Relaxed structures: SnSiGe

Biaxial strain was applied to SnSiGe in the (100) plane. Positive strain is tensile. Indices refer to the conventional cell of the ordered crystal (Cm). The atoms and the rest of the lattice relaxed, so that the only stress is the imposed one.

SnSiGe (Cm), -0.8% biaxial strain in the (100) plane, relaxed in PBE:
{"group": "Cm", "cell": {"a": 13.908, "b": 4.172, "c": 5.924, "beta": 114.85}, "sites": [["Ge", "2a", 0.241, 0.5, 0.1005], ["Ge", "2a", 0.4157, 0, 0.8233], ["Si", "2a", 0.0848, 0.5, 0.1855], ["Si", "2a", 0.2559, 0, 0.8919], ["Sn", "2a", 0.0942, 0, 0.4548], ["Sn", "2a", 0.4084, 0.5, 0.5439]]}

SnSiGe (Cm), +0.8% biaxial strain in the (100) plane, relaxed in PBE:
{"group": "Cm", "cell": {"a": 13.868, "b": 4.239, "c": 6.02, "beta": 115.39}, "sites": [["Ge", "2a", 0.2414, 0.5, 0.1], ["Ge", "2a", 0.4155, 0, 0.8218], ["Si", "2a", 0.0852, 0.5, 0.1872], ["Si", "2a", 0.2554, 0, 0.8922], ["Sn", "2a", 0.0941, 0, 0.4524], ["Sn", "2a", 0.4085, 0.5, 0.5464]]}

SnSiGe (Cm), +1.6% biaxial strain in the (100) plane, relaxed in PBE:
{"group": "Cm", "cell": {"a": 13.852, "b": 4.273, "c": 6.068, "beta": 115.66}, "sites": [["Ge", "2a", 0.2415, 0.5, 0.0998], ["Ge", "2a", 0.4154, 0, 0.8211], ["Si", "2a", 0.0853, 0.5, 0.1879], ["Si", "2a", 0.2552, 0, 0.8923], ["Sn", "2a", 0.094, 0, 0.4513], ["Sn", "2a", 0.4086, 0.5, 0.5476]]}

SnSiGe (Cm), +1.6% biaxial strain in the (100) plane, other dimensions held, relaxed in PBE:
{"group": "Cm", "cell": {"a": 13.928, "b": 4.273, "c": 6.068, "beta": 115.47}, "sites": [["Ge", "2a", 0.2415, 0.5, 0.1002], ["Ge", "2a", 0.4155, 0, 0.8215], ["Si", "2a", 0.0852, 0.5, 0.1874], ["Si", "2a", 0.2552, 0, 0.8919], ["Sn", "2a", 0.094, 0, 0.4518], ["Sn", "2a", 0.4086, 0.5, 0.5471]]}
